Relaxed structures: Co7Pd4Ni3

The amount of Pt in Co7Pd4Ni3 was varied, by putting it in place of one Pd atom (site 4 of 4) in cells of 42 and 14 atoms. In each cell the atoms and the lattice relaxed.

Co7Pd4Ni3 (P3m1), spin-polarized, relaxed in HSE06:
{"group": "P3m1", "cell": {"a": 2.679, "c": 29.238}, "sites": [["Co", "1a", 0, 0, 0.0256], ["Co", "1a", 0, 0, 0.6191], ["Co", "1a", 0, 0, 0.7563], ["Co", "1c", "2/3", "1/3", 0.0955], ["Co", "1c", "2/3", "1/3", 0.6851], ["Co", "1c", "2/3", "1/3", 0.822], ["Co", "1c", "2/3", "1/3", 0.9581], ["Ni", "1a", 0, 0, 0.3237], ["Ni", "1a", 0, 0, 0.8901], ["Ni", "1c", "2/3", "1/3", 0.3917], ["Pd", "1a", 0, 0, 0.1692], ["Pd", "1a", 0, 0, 0.4649], ["Pd", "1c", "2/3", "1/3", 0.2517], ["Pd", "1c", "2/3", "1/3", 0.547]]}

Pt substituting for Pd (site 4 of 4) in Co7Pd4Ni3 (P3m1), 8.33% Pt, spin-polarized, relaxed in PBEsol:
{"group": "P31m", "cell": {"a": 4.459, "c": 28.792}, "sites": [["Co", "1a", 0, 0, 0.0418], ["Co", "1a", 0, 0, 0.1767], ["Co", "1a", 0, 0, 0.3109], ["Co", "1a", 0, 0, 0.9086], ["Co", "2b", "1/3", "2/3", 0.0418], ["Co", "2b", "1/3", "2/3", 0.1767], ["Co", "2b", "1/3", "2/3", 0.311], ["Co", "2b", "1/3", "2/3", 0.9086], ["Co", "3c", 0, 0.6666, 0.2428], ["Co", "3c", 0, 0.6666, 0.9748], ["Co", "3c", 0, 0.667, 0.3768], ["Ni", "1a", 0, 0, 0.6101], ["Ni", "2b", "1/3", "2/3", 0.61], ["Ni", "3c", 0, 0.6664, 0.6762], ["Ni", "3c", 0, 0.6667, 0.1092], ["Pd", "1a", 0, 0, 0.7511], ["Pd", "2b", "1/3", "2/3", 0.4515], ["Pd", "2b", "1/3", "2/3", 0.7511], ["Pd", "3c", 0, 0.6667, 0.8347], ["Pd", "3c", 0, 0.6672, 0.5351], ["Pt", "1a", 0, 0, 0.4503]]}

Pt substituting for Pd (site 4 of 4) in Co7Pd4Ni3 (P3m1), 8.33% Pt, spin-polarized, relaxed in r2SCAN:
{"group": "P31m", "cell": {"a": 4.495, "c": 29.063}, "sites": [["Co", "1a", 0, 0, 0.0917], ["Co", "1a", 0, 0, 0.6882], ["Co", "1a", 0, 0, 0.8232], ["Co", "1a", 0, 0, 0.9588], ["Co", "2b", "1/3", "2/3", 0.0917], ["Co", "2b", "1/3", "2/3", 0.6882], ["Co", "2b", "1/3", "2/3", 0.8233], ["Co", "2b", "1/3", "2/3", 0.9588], ["Co", "3c", 0, 0.3331, 0.6226], ["Co", "3c", 0, 0.3334, 0.0253], ["Co", "3c", 0, 0.3335, 0.7579], ["Ni", "1a", 0, 0, 0.3892], ["Ni", "2b", "1/3", "2/3", 0.3891], ["Ni", "3c", 0, 0.3333, 0.8911], ["Ni", "3c", 0, 0.3352, 0.3244], ["Pd", "1a", 0, 0, 0.2496], ["Pd", "2b", "1/3", "2/3", 0.2492], ["Pd", "2b", "1/3", "2/3", 0.5483], ["Pd", "3c", 0, 0.3329, 0.4643], ["Pd", "3c", 0, 0.3333, 0.1653], ["Pt", "1a", 0, 0, 0.5497]]}

Pt substituting for Pd (site 4 of 4) in Co7Pd4Ni3 (P3m1), 25% Pt, spin-polarized, relaxed in PBEsol:
14
Lattice="2.5823 0 0 -1.2912 2.2363 0 0 0 28.7838" pbc="T T T"
Co 0 0 0.724
Co 1.291 0.745 2.628
Pd 0 0 4.751
Pd 1.291 0.745 7.153
Ni 0 0 9.305
Ni 1.291 0.745 11.206
Pd 0 0 13.361
Pt 1.291 0.745 15.81
Co 0 0 17.952
Co 1.291 0.745 19.849
Co 0 0 21.808
Co 1.291 0.745 23.707
Ni 0 0 25.648
Co 1.291 0.745 27.583

Pt substituting for Pd (site 4 of 4) in Co7Pd4Ni3 (P3m1), 25% Pt, spin-polarized, relaxed in r2SCAN:
14
Lattice="2.5992 0 0 -1.2996 2.251 0 0 0 29.0843" pbc="T T T"
Co 0 0 0.734
Co 1.3 0.75 2.663
Pd 0 0 4.797
Pd 1.3 0.75 7.24
Ni 0 0 9.423
Ni 1.3 0.75 11.301
Pd 0 0 13.482
Pt 1.3 0.75 15.975
Co 0 0 18.126
Co 1.3 0.75 20.034
Co 0 0 22.052
Co 1.3 0.75 23.952
Ni 0 0 25.921
Co 1.3 0.75 27.888

Pt substituting for Pd (site 4 of 4) in Co7Pd4Ni3 (P3m1), 25% Pt, spin-polarized, relaxed in HSE06:
14
Lattice="2.677 0 0 -1.3385 2.3183 0 0 0 29.3166" pbc="T T T"
Co 0 0 0.75
Co 1.338 0.773 2.791
Pd 0 0 4.946
Pd 1.338 0.773 7.358
Ni 0 0 9.464
Ni 1.338 0.773 11.454
Pd 0 0 13.595
Pt 1.338 0.773 16.039
Co 0 0 18.185
Co 1.338 0.773 20.116
Co 0 0 22.199
Co 1.338 0.773 24.118
Ni 0 0 26.107
Co 1.338 0.773 28.094

Pt substituting for Pd (site 4 of 4) in Co7Pd4Ni3 (P3m1), 25% Pt, spin-polarized, relaxed in HISS:
14
Lattice="2.6948 0 0 -1.3474 2.3338 0 0 0 29.4788" pbc="T T T"
Co 0 0 0.76
Co 1.347 0.778 2.867
Pd 0 0 5.043
Pd 1.347 0.778 7.445
Ni 0 0 9.535
Ni 1.347 0.778 11.546
Pd 0 0 13.688
Pt 1.347 0.778 16.108
Co 0 0 18.223
Co 1.347 0.778 20.189
Co 0 0 22.279
Co 1.347 0.778 24.212
Ni 0 0 26.221
Co 1.347 0.778 28.234
